Computed properties of V5Cu (P4/mmm)

V5Cu was modelled from Nb5Cu (P4/mmm) by replacing Nb by V.

The geometry is from r2SCAN (500 eV cutoff) under symmetry constraints. Values from the hybrid HSE06, PBEsol and the machine-learned potential SevenNet-l3i5 follow a separate relaxation.

Computing times, on virtual CPUs of a shared AMD EPYC server
Method | k-points | One run
r2SCAN | 12×12×4 | 29 s on 1 CPU
PBEsol | 12×12×4 | 21 s on 1 CPU
r2SCAN+rVV10 | 12×12×4 | 20 s on 1 CPU
HSE06 | 10×10×3 | 59 s on 2 CPUs
SevenNet-l3i5 | n/a | under 1 s on 1 CPU
One run is the wall time to compute the 6-atom cell from scratch, at fixed geometry with those k-points, plus any analysis of its bands, orbitals and charges, which differs between methods.

HSE06 tends to make a metal's bands too wide and its moments too large, so a GGA is often nearer to measurement. The density of states is a broadened average over interpolated bands, and can be 20% or more from the value at the Fermi level itself.

The crystal is tetragonal (P4/mmm). Its primitive cell in fractional coordinates:
a, b, c = 3.004, 3.004, 8.657 Å; α, β, γ = 90°, 90°, 90°
Cu 0.5 0.5 0.5
V 0 0 0
V 0 0 0.3294
V 0 0 0.6706
V 0.5 0.5 0.1712
V 0.5 0.5 0.8288

Property | r2SCAN | HSE06 | PBEsol | SevenNet-l3i5
Formation energy (eV/atom) | 0.053 | 0.080 | 0.053 | 0.044
Volume per atom (Å³) | 13.02 | 12.93 | 12.76 | 13.29
Bulk modulus (GPa) | n/a | n/a | 192 | 149
Density of states at E_F (states/eV per atom) | 1.25 | 0.94 | 1.28 | n/a
Shear modulus (GPa) | n/a | n/a | 40 | 45
Debye temperature from elasticity (K) | n/a | n/a | 349 | 368
Highest phonon at Γ (cm⁻¹) | n/a | n/a | 285 | 221

It has no band gap in r2SCAN, and the states at the Fermi level are mainly V d. It has none in HSE06 either.

At 0 K, PBEsol finds no imaginary vibration at the zone centre, though HSE06 finds it unstable, with imaginary vibration at the zone centre (down to 46i cm⁻¹). In r2SCAN it is unstable against its elements.